Relaxed structures: Ga3AlO6

A uniaxial stress strained Ga3AlO6 along [010]. Positive strain is tensile. Indices refer to the conventional cell of the ordered crystal (Cm). The atoms and the rest of the lattice relaxed, so that the only stress is the imposed one.

Ga3AlO6 (Cm), -2% uniaxial strain along [010], relaxed in PBEsol (VASP):
{"group": "Cm", "cell": {"a": 12.33, "b": 2.964, "c": 5.765, "beta": 103.37}, "sites": [["Al", "2a", 0.0901, 0, 0.7934], ["Ga", "2a", 0.158, 0.5, 0.3142], ["Ga", "2a", 0.3431, 0, 0.6845], ["Ga", "2a", 0.4095, 0.5, 0.2044], ["O", "2a", 0.0084, 0.5, 0.7476], ["O", "2a", 0.1615, 0, 0.0991], ["O", "2a", 0.1714, 0, 0.5691], ["O", "2a", 0.326, 0.5, 0.4362], ["O", "2a", 0.3348, 0.5, 0.8917], ["O", "2a", 0.4972, 0, 0.2598]]}

Ga3AlO6 (Cm), -1% uniaxial strain along [010], relaxed in PBEsol (VASP):
{"group": "Cm", "cell": {"a": 12.265, "b": 2.994, "c": 5.766, "beta": 103.46}, "sites": [["Al", "2a", 0.4101, 0.5, 0.2065], ["Ga", "2a", 0.0903, 0, 0.7957], ["Ga", "2a", 0.1571, 0.5, 0.3152], ["Ga", "2a", 0.3419, 0, 0.6863], ["O", "2a", 0.0033, 0.5, 0.7405], ["O", "2a", 0.1649, 0, 0.1091], ["O", "2a", 0.1738, 0, 0.5634], ["O", "2a", 0.3287, 0.5, 0.4312], ["O", "2a", 0.3387, 0.5, 0.9002], ["O", "2a", 0.4911, 0, 0.252]]}

Ga3AlO6 (Cm), +1% uniaxial strain along [010], relaxed in PBEsol (VASP):
{"group": "Cm", "cell": {"a": 12.132, "b": 3.055, "c": 5.769, "beta": 103.68}, "sites": [["Al", "2a", 0.0895, 0, 0.7938], ["Ga", "2a", 0.1582, 0.5, 0.3127], ["Ga", "2a", 0.3426, 0, 0.6856], ["Ga", "2a", 0.41, 0.5, 0.2041], ["O", "2a", 0.01, 0.5, 0.7486], ["O", "2a", 0.1607, 0, 0.1014], ["O", "2a", 0.1711, 0, 0.5685], ["O", "2a", 0.3265, 0.5, 0.4373], ["O", "2a", 0.3358, 0.5, 0.8893], ["O", "2a", 0.4955, 0, 0.2588]]}

Ga3AlO6 (Cm), +2% uniaxial strain along [010], relaxed in PBEsol (VASP):
{"group": "Cm", "cell": {"a": 12.07, "b": 3.085, "c": 5.769, "beta": 103.77}, "sites": [["Al", "2a", 0.0892, 0, 0.7938], ["Ga", "2a", 0.1582, 0.5, 0.312], ["Ga", "2a", 0.3425, 0, 0.6861], ["Ga", "2a", 0.4103, 0.5, 0.2041], ["O", "2a", 0.0105, 0.5, 0.7489], ["O", "2a", 0.1602, 0, 0.102], ["O", "2a", 0.1711, 0, 0.5685], ["O", "2a", 0.3267, 0.5, 0.4375], ["O", "2a", 0.3363, 0.5, 0.8887], ["O", "2a", 0.495, 0, 0.2585]]}

Ga3AlO6 (Cm), +2% uniaxial strain along [010], other dimensions held, relaxed in PBEsol (VASP):
{"group": "Cm", "cell": {"a": 12.196, "b": 3.085, "c": 5.768, "beta": 103.56}, "sites": [["Al", "2a", 0.0883, 0, 0.7931], ["Ga", "2a", 0.1581, 0.5, 0.3124], ["Ga", "2a", 0.3425, 0, 0.6857], ["Ga", "2a", 0.4113, 0.5, 0.205], ["O", "2a", 0.01, 0.5, 0.7476], ["O", "2a", 0.1587, 0, 0.1014], ["O", "2a", 0.1716, 0, 0.57], ["O", "2a", 0.3259, 0.5, 0.4357], ["O", "2a", 0.3379, 0.5, 0.8894], ["O", "2a", 0.4955, 0, 0.2597]]}
